Relaxed structures: ScInSi2O7

In ScInSi2O7, a fraction x of the In atoms was replaced by Al. Every composition used one cell of 22 atoms with 2 of these sites, and the atoms and the lattice relaxed.

Sc2AlInSi4O14 (C2), relaxed in PBEsol (VASP):
{"group": "C2", "cell": {"a": 10.122, "b": 8.371, "c": 6.431, "beta": 115.85}, "sites": [["Al", "2b", 0, 0.8141, 0.5], ["In", "2a", 0, 0.3135, 0], ["O", "4c", 0.0998, 0.8369, 0.8318], ["O", "4c", 0.1064, 0.3461, 0.3755], ["O", "4c", 0.1081, 0.1619, 0.8659], ["O", "4c", 0.1116, 0.6656, 0.4119], ["O", "4c", 0.136, 0.9973, 0.5308], ["O", "4c", 0.1396, 0.5156, 0.0375], ["O", "4c", 0.2275, 0.967, 0.2247], ["Sc", "2a", 0, 0.7036, 0], ["Sc", "2b", 0, 0.193, 0.5], ["Si", "4c", 0.1989, 0.9959, 0.9586], ["Si", "4c", 0.21, 0.5016, 0.4984]]}

ScAlSi2O7 (C2), relaxed in r2SCAN (VASP):
{"group": "C2", "cell": {"a": 6.313, "b": 8.125, "c": 4.583, "beta": 102.07}, "sites": [["Al", "2a", 0, 0.321, 0], ["O", "2b", 0, 0.9373, 0.5], ["O", "4c", 0.1069, 0.507, 0.2698], ["O", "4c", 0.198, 0.1683, 0.2226], ["O", "4c", 0.234, 0.3446, 0.8022], ["Sc", "2a", 0, 0.7057, 0], ["Si", "4c", 0.2236, 0.998, 0.4101]]}
